Trigonal Mg3FeNi8O16 from first principles

The starting structure is that of Mg3FeCr8O16 (R3m), with Cr replaced by Ni.

VASP relaxed the atoms and the lattice in PBE+U, with PBE PAW potentials (O, Mg, Fe_pv, Ni_pv), a 520 eV cutoff, Gaussian smearing of 0.05 eV, U = 5.3 eV on Fe d, U = 6.2 eV on Ni d and 5×5×5 k-points along the computed cell's own vectors. r2SCAN was run once at that geometry, with no U, from the same starting spins. The spins are collinear and spin–orbit coupling is left out, so no moment has an orbital part. An atom's moment is the part within a sphere round it, so the atoms' moments needn't add up to the cell's. In a test, such moments on V to Ni lay typically 0.2 to 0.4 μB from measured ordered moments. In a test, a search of spin orders like the one below ended with antiparallel spins for three in four known antiferromagnets, and with parallel ones for seven in eight ferromagnets.

Computing times, on virtual CPUs of a shared Intel Xeon server
Method | k-points | Work | Runs | Total CPU time
PBE+U (VASP) | 5×5×5 | 1 cell of 28 atoms, relaxed | 10 | 26 h
r2SCAN (VASP) | 5×5×5 | 1 cell of 28 atoms, fixed geometry | 1 | 2.3 h
A total includes any relaxation, mostly from another method's geometry, and further runs for band edges, spin states, other properties or references, whose cells and meshes can differ.

A machine-learned potential finds that the relaxed structure, once disturbed, distorts and gains about 8 meV per atom or more. In a metal, r2SCAN tends to overstate moments. The PBE+U formation energy is against the pure elements, each relaxed by the same method but with no U on Fe or Ni. It includes the fitted corrections of Wang et al. (2021) that the Materials Project uses: −0.687 eV for each O, −2.256 eV for each Fe and −2.541 eV for each Ni. In a test on known compounds, such values lay typically 0.05 eV per atom from measured enthalpies, and over 0.18 in one case of ten. It doesn't show whether the crystal is stable against other compounds.

Property | Method and value
Net spin moment of the 28-atom cell | PBE+U gives 14.00 μB, r2SCAN gives 14.00 μB
Formation energy | PBE+U gives −1.506 eV/atom
Volume | PBE+U gives 10.44 Å³ per atom

In PBE+U the state given has parallel spins, and no gap or one of under 0.1 eV. Its spins started with sizes of 5 μB on Fe and 1 μB on Ni. The crystal was first relaxed from a start with parallel spins, and two other patterns of signs were then tried at that geometry. The first state is the one given. The nearest other had antiparallel spins that don't cancel, with a net moment of 2.53 μB for this cell, and lay 7 meV per atom of Fe or Ni above it. So small a difference leaves the true order open. The relaxation kept the symmetry of the atoms and their starting spins. Any distortions of under 0.02 Å were then averaged out.

The crystal is trigonal (R3m). Its 28-atom cell in POSCAR format:
Mg3FeNi8O16
1.0
-5.9119 0 0
2.956 -5.1199 0
2.956 1.7066 9.6536
O Mg Fe Ni
16 3 1 8
Direct
0.7633 0.8816 0.6449
0.7561 0.3781 0.1342
0.7554 0.6402 0.8707
0.762 0.1562 0.3678
0.7554 0.1152 0.8707
0.762 0.6058 0.3678
0.2305 0.1152 0.8707
0.2116 0.6058 0.3678
0.2385 0.6192 0.8577
0.2399 0.12 0.3599
0.2342 0.8426 0.6257
0.2437 0.351 0.1364
0.2342 0.3915 0.6257
0.2437 0.8927 0.1364
0.783 0.3915 0.6257
0.7853 0.8927 0.1364
0.6257 0.8128 0.4385
0.3752 0.1876 0.5629
0.3762 0.6881 0.0643
0.6244 0.3122 0.9366
0.0019 0.001 0.0029
0.9989 0.4995 0.4984
0.0008 0.2528 0.7488
0.0014 0.7522 0.2506
0.0008 0.748 0.7488
0.0014 0.2492 0.2506
0.496 0.748 0.7488
0.4984 0.2492 0.2506

Spin moments in μB, in the same order of atoms:
PBE+U: −0.19 0.01 0.04 −0.20 0.04 −0.20 0.04 −0.20 −0.17 −0.16 −0.16 −0.16 −0.16 −0.16 −0.16 −0.16 0.01 0.01 0.01 4.24 1.67 1.32 1.53 1.42 1.53 1.42 1.53 1.42
r2SCAN: −0.06 0.15 0.18 −0.05 0.18 −0.05 0.18 −0.05 −0.02 0.05 0.03 0.01 0.03 0.01 0.03 0.01 0.01 0.01 0.01 3.97 1.46 0.84 1.21 1.03 1.21 1.03 1.21 1.03